Relaxed structures: Ti4NiAl7

One point defect at a time was put into Ti4NiAl7: Al vacancy (next to 6 Al, 2 Ni and 4 Ti); Ti vacancy (next to 10 Al and 2 Ti); B interstitial. The perfect cell has 36 atoms. Its lattice was held, and the atoms relaxed.

Ti4NiAl7 (Immm), relaxed in PBEsol:
{"group": "Immm", "cell": {"a": 3.861, "b": 7.764, "c": 12.016}, "sites": [["Al", "2b", 0, 0.5, 0.5], ["Al", "4g", 0, 0.2716, 0], ["Al", "8l", 0, 0.2417, 0.3333], ["Ni", "2c", 0, 0, 0.5], ["Ti", "4i", 0, 0, 0.155], ["Ti", "4j", 0, 0.5, 0.1669]]}

A neutral Al vacancy (next to 6 Al, 2 Ni and 4 Ti) in Ti4NiAl7 (Immm), 36-atom cell, relaxed in r2SCAN:
{"group": "Imm2", "cell": {"a": 11.619, "b": 12.035, "c": 7.816}, "sites": [["Al", "2a", 0, 0, 0.1679], ["Al", "2b", 0, 0.5, 0.9284], ["Al", "4c", 0.1645, 0, 0.4332], ["Al", "4c", 0.1651, 0.5, 0.6634], ["Al", "4c", 0.1658, 0, 0.8997], ["Al", "4d", 0, 0.1696, 0.9147], ["Al", "4d", 0, 0.1715, 0.4213], ["Al", "8e", 0.165, 0.3369, 0.4107], ["Al", "8e", 0.1677, 0.3334, 0.925], ["Ni", "2a", 0, 0, 0.6672], ["Ni", "4c", 0.1735, 0.5, 0.1571], ["Ti", "4d", 0, 0.3417, 0.669], ["Ti", "4d", 0, 0.3452, 0.1707], ["Ti", "8e", 0.1648, 0.1651, 0.6687], ["Ti", "8e", 0.1666, 0.1564, 0.1663]]}

A neutral Al vacancy (next to 6 Al, 2 Ni and 4 Ti) in Ti4NiAl7 (Immm), 36-atom cell, relaxed in PBEsol:
{"group": "Imm2", "cell": {"a": 11.584, "b": 12.016, "c": 7.764}, "sites": [["Al", "2a", 0, 0, 0.5964], ["Al", "2b", 0, 0.5, 0.8346], ["Al", "4c", 0.1643, 0, 0.3293], ["Al", "4c", 0.1647, 0.5, 0.1013], ["Al", "4c", 0.1657, 0.5, 0.5648], ["Al", "4d", 0, 0.3286, 0.0883], ["Al", "4d", 0, 0.3306, 0.5811], ["Al", "8e", 0.1644, 0.1623, 0.0763], ["Al", "8e", 0.1679, 0.1667, 0.5923], ["Ni", "2b", 0, 0.5, 0.3336], ["Ni", "4c", 0.1727, 0, 0.8249], ["Ti", "4d", 0, 0.1559, 0.8367], ["Ti", "4d", 0, 0.1586, 0.3363], ["Ti", "8e", 0.1648, 0.334, 0.3354], ["Ti", "8e", 0.1668, 0.3439, 0.8329]]}

A neutral Ti vacancy (next to 10 Al and 2 Ti) in Ti4NiAl7 (Immm), 36-atom cell, relaxed in r2SCAN:
{"group": "Imm2", "cell": {"a": 7.816, "b": 11.619, "c": 12.035}, "sites": [["Al", "2b", 0, 0.5, 0.0029], ["Al", "4c", 0.2299, 0.5, 0.4982], ["Al", "4c", 0.2431, 0, 0.667], ["Al", "4c", 0.2434, 0, 0.3345], ["Al", "4d", 0, 0.1583, 0.9901], ["Al", "8e", 0.2276, 0.168, 0.5012], ["Al", "8e", 0.2411, 0.3331, 0.3336], ["Al", "8e", 0.2423, 0.3341, 0.6655], ["Ni", "2a", 0, 0, 0.514], ["Ni", "4d", 0, 0.3355, 0.4971], ["Ti", "2a", 0, 0, 0.1542], ["Ti", "2b", 0, 0.5, 0.3328], ["Ti", "2b", 0, 0.5, 0.6671], ["Ti", "4d", 0, 0.1632, 0.3333], ["Ti", "4d", 0, 0.1698, 0.6698], ["Ti", "4d", 0, 0.3312, 0.1552], ["Ti", "4d", 0, 0.3351, 0.8463]]}

A neutral Ti vacancy (next to 10 Al and 2 Ti) in Ti4NiAl7 (Immm), 36-atom cell, relaxed in PBEsol:
{"group": "Imm2", "cell": {"a": 7.764, "b": 11.584, "c": 12.016}, "sites": [["Al", "2b", 0, 0.5, 0.0032], ["Al", "4c", 0.2274, 0.5, 0.4983], ["Al", "4c", 0.2417, 0, 0.6674], ["Al", "4c", 0.2427, 0, 0.3348], ["Al", "4d", 0, 0.1576, 0.9896], ["Al", "8e", 0.2259, 0.168, 0.5012], ["Al", "8e", 0.2402, 0.3332, 0.3336], ["Al", "8e", 0.2419, 0.3344, 0.6654], ["Ni", "2a", 0, 0, 0.5146], ["Ni", "4d", 0, 0.335, 0.4969], ["Ti", "2a", 0, 0, 0.1541], ["Ti", "2b", 0, 0.5, 0.3314], ["Ti", "2b", 0, 0.5, 0.6684], ["Ti", "4d", 0, 0.1631, 0.3322], ["Ti", "4d", 0, 0.1706, 0.6707], ["Ti", "4d", 0, 0.331, 0.1547], ["Ti", "4d", 0, 0.3353, 0.8467]]}

A neutral B interstitial in Ti4NiAl7 (Immm), 36-atom cell, relaxed in r2SCAN:
{"group": "Imm2", "cell": {"a": 7.816, "b": 11.619, "c": 12.035}, "sites": [["Al", "2b", 0, 0.5, 0.9958], ["Al", "4c", 0.2319, 0.5, 0.4948], ["Al", "4c", 0.2385, 0.5, 0.1663], ["Al", "4c", 0.2431, 0, 0.3308], ["Al", "4d", 0, 0.1662, 0.9937], ["Al", "8e", 0.2332, 0.1687, 0.4965], ["Al", "8e", 0.2406, 0.3313, 0.3298], ["Al", "8e", 0.2487, 0.3373, 0.6639], ["B", "2a", 0, 0, 0.6535], ["Ni", "2a", 0, 0, 0.4906], ["Ni", "4d", 0, 0.3339, 0.4909], ["Ti", "2a", 0, 0, 0.1492], ["Ti", "2a", 0, 0, 0.8353], ["Ti", "2b", 0, 0.5, 0.3315], ["Ti", "2b", 0, 0.5, 0.6613], ["Ti", "4d", 0, 0.1639, 0.3328], ["Ti", "4d", 0, 0.1821, 0.6597], ["Ti", "4d", 0, 0.3295, 0.1514], ["Ti", "4d", 0, 0.3343, 0.8405]]}

A neutral B interstitial in Ti4NiAl7 (Immm), 36-atom cell, relaxed in PBEsol:
{"group": "Imm2", "cell": {"a": 7.764, "b": 11.584, "c": 12.016}, "sites": [["Al", "2b", 0, 0.5, 0.9957], ["Al", "4c", 0.2308, 0.5, 0.4948], ["Al", "4c", 0.2373, 0.5, 0.1669], ["Al", "4c", 0.2426, 0, 0.3306], ["Al", "4d", 0, 0.166, 0.9934], ["Al", "8e", 0.2316, 0.1684, 0.4967], ["Al", "8e", 0.2399, 0.3313, 0.3297], ["Al", "8e", 0.2481, 0.3374, 0.6638], ["B", "2a", 0, 0, 0.6534], ["Ni", "2a", 0, 0, 0.4904], ["Ni", "4d", 0, 0.3338, 0.4913], ["Ti", "2a", 0, 0, 0.149], ["Ti", "2a", 0, 0, 0.835], ["Ti", "2b", 0, 0.5, 0.3316], ["Ti", "2b", 0, 0.5, 0.662], ["Ti", "4d", 0, 0.1639, 0.3319], ["Ti", "4d", 0, 0.1823, 0.6607], ["Ti", "4d", 0, 0.329, 0.151], ["Ti", "4d", 0, 0.3343, 0.8405]]}
